Relaxed structures: KMnS2

Films of KMnS2 with (001) faces were cut to different thicknesses. Each has the bulk's composition, and bare surfaces. Indices refer to the conventional cell of the ordered crystal (C2/c). The in-plane lattice was held at the bulk's, and all atoms relaxed.

The (001) surface of KMnS2 (C2/c), 4.9 Å film, spin-polarized, relaxed in PBE (Quantum ESPRESSO):
8
Lattice="6.7479 -0.0007 0 -3.0044 6.0422 0 0 0 16.8999" pbc="T T F"
K 5.043 1.109 6.563
S -0.628 4.037 6.902
S 2.77 3.13 7.481
Mn 4.418 4.486 8.402
Mn 1.014 4.281 8.497
S 2.662 5.636 9.419
S -0.688 4.73 9.997
K 3.393 1.615 10.336

The (001) surface of KMnS2 (C2/c), 7.3 Å film, spin-polarized, relaxed in PBE (Quantum ESPRESSO):
12
Lattice="6.7479 -0.0007 0 -3.0044 6.0422 0 0 0 19.3303" pbc="T T F"
S -1.736 5.774 6.407
K -0.31 2.688 6.992
Mn 3.342 5.018 7.453
S 3.082 2.917 7.942
S 5.333 0.079 9.049
K 2.06 0.035 9.665
Mn 2.358 4.031 9.665
S 0.474 3.127 10.281
S 3.678 3.879 11.388
Mn 1.913 2.711 11.877
K 5.377 0.976 12.338
S 1.979 0.879 12.923

The (001) surface of KMnS2 (C2/c), 9.7 Å film, spin-polarized, relaxed in PBE (Quantum ESPRESSO):
16
Lattice="6.7479 -0.0007 0 -3.0044 6.0422 0 0 0 21.7607" pbc="T T F"
S -1.667 5.766 6.355
K -0.253 2.699 6.974
Mn 3.444 5.006 7.451
S 3.127 2.906 7.894
S 5.539 0.098 9.08
K 2.195 0.239 9.507
Mn 2.505 4.026 9.672
S 0.575 3.374 10.392
S 3.829 3.734 11.369
Mn 1.899 3.082 12.089
K 5.214 0.826 12.253
S 1.87 0.968 12.681
S 1.277 4.202 13.866
Mn 0.96 2.102 14.31
K -2.091 4.409 14.787
S 6.071 1.341 15.405
